Relaxed structures: U2Ir2In

In U2Ir2In, one In atom in 6 was replaced by Cd or Sn. All runs used one cell of 30 atoms, in which the atoms and the lattice relaxed.

Cd substituting for In in U2Ir2In (P4/mbm), 1 in 6, spin-polarized, relaxed in PBEsol:
{"group": "P4/m", "cell": {"a": 7.598, "c": 10.357}, "sites": [["Cd", "1c", 0.5, 0.5, 0], ["In", "1a", 0, 0, 0], ["In", "2g", 0, 0, 0.3332], ["In", "2h", 0.5, 0.5, 0.3311], ["Ir", "4j", 0.1344, 0.6356, 0], ["Ir", "8l", 0.1351, 0.6349, 0.3331], ["U", "4k", 0.168, 0.3324, 0.5], ["U", "8l", 0.1681, 0.3325, 0.1662]]}

Sn substituting for In in U2Ir2In (P4/mbm), 1 in 6, spin-polarized, relaxed in PBEsol:
{"group": "P4/m", "cell": {"a": 7.596, "c": 10.39}, "sites": [["In", "1a", 0, 0, 0], ["In", "2g", 0, 0, 0.3322], ["In", "2h", 0.5, 0.5, 0.3376], ["Ir", "4j", 0.1345, 0.6349, 0], ["Ir", "8l", 0.135, 0.6352, 0.3334], ["Sn", "1c", 0.5, 0.5, 0], ["U", "4k", 0.1669, 0.3315, 0.5], ["U", "8l", 0.1684, 0.3327, 0.1668]]}

Sn substituting for In in U2Ir2In (P4/mbm), 1 in 6, spin-polarized, relaxed in rVV10 (doubtful):
{"group": "P4/m", "cell": {"a": 7.776, "c": 10.76}, "sites": [["In", "1a", 0, 0, 0], ["In", "2g", 0, 0, 0.3323], ["In", "2h", 0.5, 0.5, 0.3379], ["Ir", "4j", 0.1358, 0.6371, 0], ["Ir", "8l", 0.1371, 0.6374, 0.3333], ["Sn", "1c", 0.5, 0.5, 0], ["U", "4k", 0.1648, 0.3341, 0.5], ["U", "8l", 0.1667, 0.3351, 0.1666]]}
